Relaxed structures: LaBiAl2O6

Biaxial strain was applied to LaBiAl2O6 in the (001) plane. Positive strain is tensile. The atoms and the rest of the lattice relaxed, so that the only stress is the imposed one.

LaBiAl2O6 (I-42m), -1.5% biaxial strain in the (001) plane, relaxed in PBE (VASP):
{"group": "I-42m", "cell": {"a": 5.29, "c": 7.787}, "sites": [["Al", "4d", 0, 0.5, 0.25], ["Bi", "2a", 0, 0, 0], ["La", "2b", 0, 0, 0.5], ["O", "4c", 0, 0.5, 0], ["O", "8i", 0.2088, 0.2088, 0.7538]]}

LaBiAl2O6 (I-42m), -0.75% biaxial strain in the (001) plane, relaxed in PBE (VASP):
{"group": "I-42m", "cell": {"a": 5.33, "c": 7.734}, "sites": [["Al", "4d", 0, 0.5, 0.25], ["Bi", "2a", 0, 0, 0], ["La", "2b", 0, 0, 0.5], ["O", "4c", 0, 0.5, 0], ["O", "8i", 0.2094, 0.2094, 0.7537]]}

LaBiAl2O6 (I-42m), +0.75% biaxial strain in the (001) plane, relaxed in PBE (VASP):
{"group": "I-42m", "cell": {"a": 5.411, "c": 7.635}, "sites": [["Al", "4d", 0, 0.5, 0.25], ["Bi", "2a", 0, 0, 0], ["La", "2b", 0, 0, 0.5], ["O", "4c", 0, 0.5, 0], ["O", "8i", 0.21, 0.21, 0.7535]]}

LaBiAl2O6 (I-42m), +1.5% biaxial strain in the (001) plane, relaxed in PBE (VASP):
{"group": "I-42m", "cell": {"a": 5.451, "c": 7.588}, "sites": [["Al", "4d", 0, 0.5, 0.25], ["Bi", "2a", 0, 0, 0], ["La", "2b", 0, 0, 0.5], ["O", "4c", 0, 0.5, 0], ["O", "8i", 0.21, 0.21, 0.7535]]}

LaBiAl2O6 (I-42m), +1.5% biaxial strain in the (001) plane, other dimensions held, relaxed in PBE (VASP):
{"group": "I-42m", "cell": {"a": 5.451, "c": 7.683}, "sites": [["Al", "4d", 0, 0.5, 0.25], ["Bi", "2a", 0, 0, 0], ["La", "2b", 0, 0, 0.5], ["O", "4c", 0, 0.5, 0], ["O", "8i", 0.2084, 0.2084, 0.7535]]}
